Relaxed structures: Mg2VO3

In Mg2VO3, every V atom was replaced by Nb or Ta. Each began in the structure of Mg2VO3, and the atoms and the lattice relaxed within its symmetry.

Mg2NbO3 (C2/m), relaxed in PBEsol (our DFT code):
{"group": "C2/m", "cell": {"a": 5.028, "b": 2.913, "c": 7.906, "beta": 90.05}, "sites": [["Mg", "4i", 0.1669, 0.5, 0.6553], ["Nb", "2a", 0, 0, 0], ["O", "2c", 0, 0, 0.5], ["O", "4i", 0.1663, 0.5, 0.1948]]}

Mg2NbO3 (C2/m), relaxed in r2SCAN (our DFT code):
{"group": "C2/m", "cell": {"a": 5.026, "b": 2.916, "c": 7.951, "beta": 90.07}, "sites": [["Mg", "4i", 0.1671, 0.5, 0.6539], ["Nb", "2a", 0, 0, 0], ["O", "2c", 0, 0, 0.5], ["O", "4i", 0.1661, 0.5, 0.1975]]}

Mg2TaO3 (started in P-3m1), relaxed in MS1 (VASP):
{"group": "C2/m", "cell": {"a": 5.013, "b": 2.903, "c": 8.032, "beta": 90.01}, "sites": [["Mg", "4i", 0.1667, 0.5, 0.347], ["O", "2c", 0, 0, 0.5], ["O", "4i", 0.1668, 0.5, 0.8001], ["Ta", "2a", 0, 0, 0]]}

Mg2TaO3 (started in P-3m1), relaxed in HSE06 (our DFT code):
{"group": "C2/m", "cell": {"a": 5.018, "b": 2.884, "c": 8.003, "beta": 90.08}, "sites": [["Mg", "4i", 0.1669, 0.5, 0.6532], ["O", "2c", 0, 0, 0.5], ["O", "4i", 0.166, 0.5, 0.1988], ["Ta", "2a", 0, 0, 0]]}

Mg2TaO3 (started in P-3m1), relaxed in HSE12 (our DFT code):
{"group": "C2/m", "cell": {"a": 5.007, "b": 2.877, "c": 7.989, "beta": 90.08}, "sites": [["Mg", "4i", 0.1669, 0.5, 0.653], ["O", "2c", 0, 0, 0.5], ["O", "4i", 0.166, 0.5, 0.199], ["Ta", "2a", 0, 0, 0]]}

Mg2NbO3 (C2/m), held on the lattice of Mg2VO3, relaxed in PBEsol (our DFT code):
{"group": "C2/m", "cell": {"a": 5.023, "b": 2.997, "c": 7.428, "beta": 90.44}, "sites": [["Mg", "4i", 0.1687, 0.5, 0.6554], ["Nb", "2a", 0, 0, 0], ["O", "2c", 0, 0, 0.5], ["O", "4i", 0.1646, 0.5, 0.1969]]}
